Nb4CrOsB4 (P4/m)

Nb4CrOsB4 was modelled from Nb2FeB2 (P4/mbm) by replacing 50% of the Fe by Cr in an ordered pattern, then replacing Fe by Os.

How was it computed?
We optimised the atoms and lattice with plane-wave PBEsol in VASP, keeping the symmetry. We then ran the hybrid HSE06 (our DFT code) and SCAN+rVV10 (VASP) on the result. For comparison we relaxed it with the machine-learned potential PET-OMat-S.

Computing times, on virtual CPUs of a shared AMD EPYC server
Method | k-points | One run
PBEsol (VASP) | 5×5×9 | not given
r2SCAN (GPAW) | 5×5×9 | 1.7 min on 4 CPUs
SCAN+rVV10 (VASP) | 5×5×9 | not given
HSE06 (our DFT code) | 5×5×9 | not given
RPA@PBEsol (VASP) | n/a | not given
PET-OMat-S | n/a | under 1 s on 1 CPU
One run is the wall time to compute the 10-atom cell from scratch, at fixed geometry with those k-points, plus any analysis of its bands, orbitals and charges, which differs between methods. The RPA's time for a cell covers about twenty starts of its program, on the primitive cell and several k-meshes, which count as one run.

The properties listed below are for a state with no moment on Cr. HSE06 tends to make a metal's bands too wide and its moments too large, so a GGA is often nearer to measurement. SCAN+rVV10 is the meta-GGA SCAN with nonlocal correlation for dispersion forces. The density of states is a broadened average over interpolated bands, and can be 20% or more from the value at the Fermi level itself.

What does the calculation predict?
Formation energy (eV/atom): PBEsol gives −0.676, PET-OMat-S gives −0.592
Volume per atom (Å³): PBEsol gives 11.44, PET-OMat-S gives 11.83
Bulk modulus (GPa): PET-OMat-S gives 262
Density of states at E_F (states/eV per atom): PBEsol gives 0.49, HSE06 gives 0.33, SCAN+rVV10 gives 0.42

It has no band gap in PBEsol, and the states at the Fermi level are mainly Nb d and Os d. It has none in HSE06 either.

What is known of its stability?
At 0 K, PET-OMat-S finds a vibration that is very soft or unstable. The RPA's numerical error is about 5 meV per atom in a crystal with a clear gap and 15 in one without (40 in a magnetic metal), or at times three times that, so it doesn't resolve smaller differences. Its formation energies count from magnetic elements whose own energies can be 0.1 to 0.2 eV per atom off. In RPA@PBEsol (VASP), at the PBEsol geometry and so with some strain energy, this crystal's formation energy from the elements is −0.666 eV/atom.

Where are the atoms?
The crystal is tetragonal (P4/m). Its primitive cell in extended XYZ format, in Å:
10
Lattice="5.9096 0 0 0 5.9096 0 0 0 3.2764" pbc="T T T"
B 2.29 5.244 1.638
B 3.62 0.665 1.638
B 0.665 2.29 1.638
B 5.244 3.62 1.638
Cr 0 0 1.638
Os 2.955 2.955 1.638
Nb 1.018 4.034 0
Nb 4.892 1.875 0
Nb 1.875 1.018 0
Nb 4.034 4.892 0